Relaxed structures: MgCdZnO3

In MgCdZnO3, every Cd atom was replaced by Ge or Sn. Each began in the structure of MgCdZnO3, and the atoms and the lattice relaxed within its symmetry.

MgCdZnO3 (P3m1), relaxed in PBE (SIESTA):
{"group": "P3m1", "cell": {"a": 3.421, "c": 16.485}, "sites": [["Cd", "1a", 0, 0, 0.5099], ["Cd", "1b", "1/3", "2/3", 0.3191], ["Mg", "1a", 0, 0, 0.8415], ["Mg", "1b", "1/3", "2/3", 0.6861], ["O", "1a", 0, 0, 0.0266], ["O", "1a", 0, 0, 0.3744], ["O", "1a", 0, 0, 0.7205], ["O", "1b", "1/3", "2/3", 0.1821], ["O", "1b", "1/3", "2/3", 0.5649], ["O", "1b", "1/3", "2/3", 0.8725], ["Zn", "1a", 0, 0, 0.1483], ["Zn", "1b", "1/3", "2/3", 0.9934]]}

MgGeZnO3 (P3m1), unstable to distortion according to a learned potential, relaxed in PBEsol (our DFT code):
{"group": "P3m1", "cell": {"a": 3.266, "c": 16.994}, "sites": [["Ge", "1a", 0, 0, 0.5183], ["Ge", "1b", "1/3", "2/3", 0.3132], ["Mg", "1a", 0, 0, 0.8449], ["Mg", "1b", "1/3", "2/3", 0.6972], ["O", "1a", 0, 0, 0.0203], ["O", "1a", 0, 0, 0.3713], ["O", "1a", 0, 0, 0.7261], ["O", "1b", "1/3", "2/3", 0.1693], ["O", "1b", "1/3", "2/3", 0.5762], ["O", "1b", "1/3", "2/3", 0.8717], ["Zn", "1a", 0, 0, 0.1399], ["Zn", "1b", "1/3", "2/3", 0.9909]]}

MgGeZnO3 (P3m1), unstable to distortion according to a learned potential, relaxed in PBE (SIESTA):
{"group": "P3m1", "cell": {"a": 3.349, "c": 17.099}, "sites": [["Ge", "1a", 0, 0, 0.5192], ["Ge", "1b", "1/3", "2/3", 0.3135], ["Mg", "1a", 0, 0, 0.8458], ["Mg", "1b", "1/3", "2/3", 0.6986], ["O", "1a", 0, 0, 0.0184], ["O", "1a", 0, 0, 0.3722], ["O", "1a", 0, 0, 0.7262], ["O", "1b", "1/3", "2/3", 0.1685], ["O", "1b", "1/3", "2/3", 0.5763], ["O", "1b", "1/3", "2/3", 0.8707], ["Zn", "1a", 0, 0, 0.139], ["Zn", "1b", "1/3", "2/3", 0.991]]}

MgSnZnO3 (P3m1), unstable to distortion according to a learned potential, relaxed in PBEsol (our DFT code) (doubtful):
{"group": "P3m1", "cell": {"a": 3.394, "c": 17.073}, "sites": [["Mg", "1a", 0, 0, 0.8577], ["Mg", "1b", "1/3", "2/3", 0.7301], ["O", "1a", 0, 0, 0.3691], ["O", "1a", 0, 0, 0.7365], ["O", "1a", 0, 0, 0.9917], ["O", "1b", "1/3", "2/3", 0.1257], ["O", "1b", "1/3", "2/3", 0.6061], ["O", "1b", "1/3", "2/3", 0.8625], ["Sn", "1a", 0, 0, 0.5488], ["Sn", "1b", "1/3", "2/3", 0.3089], ["Zn", "1a", 0, 0, 0.1161], ["Zn", "1b", "1/3", "2/3", 0.986]]}

MgSnZnO3 (P3m1), unstable to distortion according to a learned potential, relaxed in r2SCAN (our DFT code):
{"group": "P3m1", "cell": {"a": 3.403, "c": 17.761}, "sites": [["Mg", "1a", 0, 0, 0.8585], ["Mg", "1b", "1/3", "2/3", 0.7384], ["O", "1a", 0, 0, 0.3652], ["O", "1a", 0, 0, 0.7401], ["O", "1a", 0, 0, 0.9826], ["O", "1b", "1/3", "2/3", 0.1103], ["O", "1b", "1/3", "2/3", 0.62], ["O", "1b", "1/3", "2/3", 0.8601], ["Sn", "1a", 0, 0, 0.5681], ["Sn", "1b", "1/3", "2/3", 0.3105], ["Zn", "1a", 0, 0, 0.1045], ["Zn", "1b", "1/3", "2/3", 0.981]]}

MgSnZnO3 (P3m1), unstable to distortion according to a learned potential, relaxed in PBE (SIESTA):
{"group": "P3m1", "cell": {"a": 3.471, "c": 17.256}, "sites": [["Mg", "1a", 0, 0, 0.8577], ["Mg", "1b", "1/3", "2/3", 0.7294], ["O", "1a", 0, 0, 0.3707], ["O", "1a", 0, 0, 0.7372], ["O", "1a", 0, 0, 0.9923], ["O", "1b", "1/3", "2/3", 0.1274], ["O", "1b", "1/3", "2/3", 0.605], ["O", "1b", "1/3", "2/3", 0.8635], ["Sn", "1a", 0, 0, 0.5464], ["Sn", "1b", "1/3", "2/3", 0.3087], ["Zn", "1a", 0, 0, 0.1152], ["Zn", "1b", "1/3", "2/3", 0.986]]}

MgGeZnO3 (P3m1), held on the lattice of MgCdZnO3, relaxed in PBEsol (our DFT code):
{"group": "P3m1", "cell": {"a": 3.343, "c": 16.34}, "sites": [["Ge", "1a", 0, 0, 0.5374], ["Ge", "1b", "1/3", "2/3", 0.3163], ["Mg", "1a", 0, 0, 0.8528], ["Mg", "1b", "1/3", "2/3", 0.7152], ["O", "1a", 0, 0, 0.0026], ["O", "1a", 0, 0, 0.369], ["O", "1a", 0, 0, 0.7278], ["O", "1b", "1/3", "2/3", 0.1468], ["O", "1b", "1/3", "2/3", 0.5869], ["O", "1b", "1/3", "2/3", 0.863], ["Zn", "1a", 0, 0, 0.1315], ["Zn", "1b", "1/3", "2/3", 0.9902]]}

MgGeZnO3 (P3m1), held on the lattice of MgCdZnO3, relaxed in r2SCAN (our DFT code):
{"group": "P3m1", "cell": {"a": 3.345, "c": 16.37}, "sites": [["Ge", "1a", 0, 0, 0.5536], ["Ge", "1b", "1/3", "2/3", 0.3181], ["Mg", "1a", 0, 0, 0.8553], ["Mg", "1b", "1/3", "2/3", 0.7245], ["O", "1a", 0, 0, 0.3669], ["O", "1a", 0, 0, 0.7282], ["O", "1a", 0, 0, 0.9922], ["O", "1b", "1/3", "2/3", 0.1313], ["O", "1b", "1/3", "2/3", 0.5983], ["O", "1b", "1/3", "2/3", 0.8584], ["Zn", "1a", 0, 0, 0.1243], ["Zn", "1b", "1/3", "2/3", 0.9884]]}

MgGeZnO3 (P3m1), held on the lattice of MgCdZnO3, relaxed in PBE (SIESTA):
{"group": "P3m1", "cell": {"a": 3.421, "c": 16.49}, "sites": [["Ge", "1a", 0, 0, 0.5319], ["Ge", "1b", "1/3", "2/3", 0.3153], ["Mg", "1a", 0, 0, 0.8518], ["Mg", "1b", "1/3", "2/3", 0.7114], ["O", "1a", 0, 0, 0.006], ["O", "1a", 0, 0, 0.37], ["O", "1a", 0, 0, 0.7277], ["O", "1b", "1/3", "2/3", 0.153], ["O", "1b", "1/3", "2/3", 0.5831], ["O", "1b", "1/3", "2/3", 0.865], ["Zn", "1a", 0, 0, 0.1332], ["Zn", "1b", "1/3", "2/3", 0.9911]]}
